Computed properties of Zr4GeC2P (P-6m2)

Zr4GeC2P was derived from Hf4GeC2P (P-6m2) by replacing Hf by Zr.

Our DFT code relaxed the cell in r2SCAN, with our DFT code's soft PAW datasets, plane waves to 500 eV, Gaussian smearing of 0.1 eV. A copy was also relaxed with PBEsol (our DFT code) and the machine-learned potential PET-OMAD-S.

Computing times, on virtual CPUs of a shared AMD EPYC server
Method | k-points | One run
r2SCAN (our DFT code) | 14×14×3 | 60 s on 1 CPU
PBEsol (our DFT code) | 14×14×3 | 38 s on 1 CPU
LAK (VASP) | 14×14×3 | not given
HSE06 (our DFT code) | 11×11×3 | 49 s on 6 CPUs
HISS (our DFT code) | 11×11×3 | 57 s on 6 CPUs
PET-OMAD-S | n/a | under 1 s on 1 CPU
One run is the wall time to compute the 8-atom cell from scratch, at fixed geometry with those k-points, plus any analysis of its bands, orbitals and charges, which differs between methods.

The formation energy's elemental references include diamond-cubic C and orthorhombic P. The resistivity is only the part that phonons cause in a perfect, ordered crystal, by the Boltzmann equation with harmonic phonons and no thermal expansion. In tests, half of 74 compounds measured 1.1 to 2 times r2SCAN's value, or 1.2 to 2.1 times PBEsol's, in part from their defects. A quarter measured more, carbides often several times as much, and a few about a third less than was computed. The mean over directions is the inverse of the mean conductivity, and is near a polycrystal's value.

The crystal is hexagonal (P-6m2). Its primitive cell in POSCAR format:
Zr4GeC2P
1.0
3.4101 0 0
-1.705 2.9532 0
0 0 12.8825
C P Ge Zr
2 1 1 4
Direct
0.6667 0.3333 0.2606
0.6667 0.3333 0.7394
0.3333 0.6667 0.5
0 0 0
0 0 0.3617
0 0 0.6383
0.3333 0.6667 0.1641
0.3333 0.6667 0.8359

At 0 K, r2SCAN finds no imaginary vibration in a supercell of 256 atoms.

Property | r2SCAN | PBEsol | PET-OMAD-S
Formation energy (eV/atom) | −1.109 | −1.048 | −1.060
Volume per atom (Å³) | 16.22 | 15.77 | 15.75
Resistivity from phonons at 300 K (mean over directions), in μΩ cm | 34.8 | 31.4 | n/a
Bulk modulus (GPa) | n/a | 166 | 152

It has no band gap in r2SCAN, and the states at the Fermi level are mainly Zr d. It has none in HSE06 or HISS either. r2SCAN-L in the program VASP has no result, as it failed a test of convergence.